Computed properties of Mg2TiSnO6 (R3)

Mg2TiSnO6 was derived from CdSnO3 (R-3) by replacing 50% of the Sn by Ti in an ordered pattern, then replacing Cd by Mg.

Method
Structure relaxed by PBEsol in the program Quantum ESPRESSO. Also run on that structure: r2SCAN (VASP) and PBE (VASP). Relaxed separately: the machine-learned potential MACE-MPA-0+D3(BJ).

Computing times, on virtual CPUs of a shared server
Method | k-points | One run
PBEsol (Quantum ESPRESSO) | 6×6×6 | 2.8 min on 8 CPUs
PBE (VASP) | 6×6×6 | not given
r2SCAN (VASP) | 6×6×6 | not given
MACE-MPA-0+D3(BJ) | n/a | under 1 s on 1 CPU
One run is the wall time to compute the 10-atom cell from scratch, at fixed geometry with those k-points, plus any analysis of its bands, orbitals and charges, which differs between methods.

Properties
Property | Method and value
Band gap (eV) | PBEsol gives 3.16, r2SCAN gives 3.70, PBE gives 3.17
Formation energy (eV/atom) | PBEsol gives −2.566, MACE-MPA-0+D3(BJ) gives −2.732
Volume per atom (Å³) | PBEsol gives 10.79, MACE-MPA-0+D3(BJ) gives 10.96
Bulk modulus (GPa) | MACE-MPA-0+D3(BJ) gives 159
Harmonic-mean electron mass (m_e) | PBE gives 0.840
Harmonic-mean hole mass (m_e) | PBE gives 1.60

In PBEsol the gap is indirect; the valence edge is mainly O p. Local-orbital PBE in the program SIESTA disagrees on the harmonic-mean electron mass, giving 0.614 m_e.

Stability
At 0 K, MACE-MPA-0+D3(BJ) finds no imaginary vibration in a supercell of 80 atoms.

Structure
Trigonal, R3 (No. 146, hexagonal axes), with a = 5.172 Å, c = 13.972 Å
O 9b (0.3445, 0.3063, 0.0857), 9b (0.0027, 0.2944, 0.2478)
Mg 3a (0, 0, 0.3546), 3a (0, 0, 0.6434)
Ti 3a (0, 0, 0.1451)
Sn 3a (0, 0, 0.8562)

Mg has 6 O at 2.02 to 2.21 Å; Ti has 6 O at 1.88 to 2.09 Å; Sn has 6 O at 2.02 to 2.16 Å.